Relaxed structures: PdNi6

In PdNi6, one Ni atom in 30 (site 2 of 3) was replaced by Co or Au. All runs used one cell of 35 atoms, in which the atoms and the lattice relaxed.

PdNi6 (I4/mmm), spin-polarized, relaxed in PBEsol:
{"group": "I4/mmm", "cell": {"a": 2.527, "c": 24.235}, "sites": [["Ni", "4e", 0, 0, 0.1469], ["Ni", "4e", 0, 0, 0.2844], ["Ni", "4e", 0, 0, 0.4212], ["Pd", "2a", 0, 0, 0]]}

Co substituting for Ni (site 2 of 3) in PdNi6 (I4/mmm), 1 in 30, spin-polarized, relaxed in PBEsol:
{"group": "I4", "cell": {"a": 5.651, "c": 24.242}, "sites": [["Co", "2a", 0, 0, 0.2535], ["Ni", "2a", 0, 0, 0.1153], ["Ni", "2a", 0, 0, 0.5469], ["Ni", "2a", 0, 0, 0.6846], ["Ni", "2a", 0, 0, 0.821], ["Ni", "2a", 0, 0, 0.9787], ["Ni", "8c", 0.0995, 0.2993, 0.1846], ["Ni", "8c", 0.0996, 0.2995, 0.3211], ["Ni", "8c", 0.0999, 0.3003, 0.4788], ["Ni", "8c", 0.0999, 0.3003, 0.0468], ["Ni", "8c", 0.1007, 0.2998, 0.6155], ["Ni", "8c", 0.102, 0.3005, 0.7531], ["Pd", "2a", 0, 0, 0.4003], ["Pd", "8c", 0.1003, 0.3, 0.8999]]}

Co substituting for Ni (site 2 of 3) in PdNi6 (I4/mmm), 1 in 30, spin-polarized, relaxed in r2SCAN:
{"group": "I4", "cell": {"a": 5.683, "c": 24.352}, "sites": [["Co", "2a", 0, 0, 0.2533], ["Ni", "2a", 0, 0, 0.1154], ["Ni", "2a", 0, 0, 0.547], ["Ni", "2a", 0, 0, 0.6846], ["Ni", "2a", 0, 0, 0.8207], ["Ni", "2a", 0, 0, 0.9789], ["Ni", "8c", 0.0997, 0.2996, 0.1847], ["Ni", "8c", 0.0998, 0.3004, 0.0469], ["Ni", "8c", 0.0998, 0.3004, 0.479], ["Ni", "8c", 0.0998, 0.2997, 0.3208], ["Ni", "8c", 0.1007, 0.2998, 0.6156], ["Ni", "8c", 0.1014, 0.3004, 0.7531], ["Pd", "2a", 0, 0, 0.4004], ["Pd", "8c", 0.1004, 0.3, 0.8999]]}

Au substituting for Ni (site 2 of 3) in PdNi6 (I4/mmm), 1 in 30, spin-polarized, relaxed in PBEsol:
{"group": "I4", "cell": {"a": 5.681, "c": 24.405}, "sites": [["Au", "2a", 0, 0, 0.2531], ["Ni", "2a", 0, 0, 0.1149], ["Ni", "2a", 0, 0, 0.5463], ["Ni", "2a", 0, 0, 0.6829], ["Ni", "2a", 0, 0, 0.8228], ["Ni", "2a", 0, 0, 0.9793], ["Ni", "8c", 0.0904, 0.2964, 0.7531], ["Ni", "8c", 0.0997, 0.2997, 0.0465], ["Ni", "8c", 0.0998, 0.2994, 0.4792], ["Ni", "8c", 0.1009, 0.2991, 0.6139], ["Ni", "8c", 0.1037, 0.3083, 0.1816], ["Ni", "8c", 0.1046, 0.309, 0.3241], ["Pd", "2a", 0, 0, 0.4003], ["Pd", "8c", 0.1004, 0.2998, 0.9018]]}

Au substituting for Ni (site 2 of 3) in PdNi6 (I4/mmm), 1 in 30, spin-polarized, relaxed in r2SCAN:
{"group": "I4", "cell": {"a": 5.714, "c": 24.541}, "sites": [["Au", "2a", 0, 0, 0.2528], ["Ni", "2a", 0, 0, 0.1149], ["Ni", "2a", 0, 0, 0.5462], ["Ni", "2a", 0, 0, 0.683], ["Ni", "2a", 0, 0, 0.8224], ["Ni", "2a", 0, 0, 0.9794], ["Ni", "8c", 0.0886, 0.2964, 0.7532], ["Ni", "8c", 0.0998, 0.299, 0.4793], ["Ni", "8c", 0.0999, 0.2993, 0.0464], ["Ni", "8c", 0.1002, 0.2991, 0.614], ["Ni", "8c", 0.1032, 0.3089, 0.1814], ["Ni", "8c", 0.1046, 0.3094, 0.324], ["Pd", "2a", 0, 0, 0.3996], ["Pd", "8c", 0.1005, 0.2997, 0.902]]}
